Relaxed structures: TiAl

A uniaxial stress strained TiAl along [110]. Positive strain is tensile. The atoms and the rest of the lattice relaxed, so that the only stress is the imposed one.

TiAl (P4/mmm), -0.8% uniaxial strain along [110], relaxed in PBEsol (our DFT code):
{"group": "Cmmm", "cell": {"a": 3.925, "b": 3.968, "c": 4.042}, "sites": [["Al", "2a", 0, 0, 0], ["Ti", "2c", 0, 0.5, 0.5]]}

TiAl (P4/mmm), -0.8% uniaxial strain along [110], relaxed in LDA (VASP):
{"group": "Cmmm", "cell": {"a": 3.887, "b": 3.93, "c": 4.013}, "sites": [["Al", "2a", 0, 0, 0], ["Ti", "2c", 0, 0.5, 0.5]]}

TiAl (P4/mmm), -1.6% uniaxial strain along [110], relaxed in PBEsol (our DFT code):
{"group": "Cmmm", "cell": {"a": 3.893, "b": 3.978, "c": 4.056}, "sites": [["Al", "2a", 0, 0, 0], ["Ti", "2c", 0, 0.5, 0.5]]}

TiAl (P4/mmm), -1.6% uniaxial strain along [110], relaxed in LDA (VASP):
{"group": "Cmmm", "cell": {"a": 3.856, "b": 3.942, "c": 4.027}, "sites": [["Al", "2a", 0, 0, 0], ["Ti", "2c", 0, 0.5, 0.5]]}

TiAl (P4/mmm), -2.4% uniaxial strain along [110], relaxed in PBEsol (our DFT code):
{"group": "Cmmm", "cell": {"a": 3.862, "b": 3.989, "c": 4.071}, "sites": [["Al", "2a", 0, 0, 0], ["Ti", "2c", 0, 0.5, 0.5]]}

TiAl (P4/mmm), -2.4% uniaxial strain along [110], relaxed in LDA (VASP):
{"group": "Cmmm", "cell": {"a": 3.824, "b": 3.953, "c": 4.041}, "sites": [["Al", "2a", 0, 0, 0], ["Ti", "2c", 0, 0.5, 0.5]]}

TiAl (P4/mmm), -2.4% uniaxial strain along [110], relaxed in r2SCAN (our DFT code):
{"group": "Cmmm", "cell": {"a": 3.885, "b": 4.011, "c": 4.094}, "sites": [["Al", "2a", 0, 0, 0], ["Ti", "2c", 0, 0.5, 0.5]]}

TiAl (P4/mmm), -2.4% uniaxial strain along [110], other dimensions held, relaxed in PBEsol (our DFT code):
{"group": "Cmmm", "cell": {"a": 3.862, "b": 3.957, "c": 4.031}, "sites": [["Al", "2a", 0, 0, 0], ["Ti", "2c", 0, 0.5, 0.5]]}

TiAl (P4/mmm), -2.4% uniaxial strain along [110], other dimensions held, relaxed in LDA (VASP):
{"group": "Cmmm", "cell": {"a": 3.824, "b": 3.918, "c": 4.001}, "sites": [["Al", "2a", 0, 0, 0], ["Ti", "2c", 0, 0.5, 0.5]]}
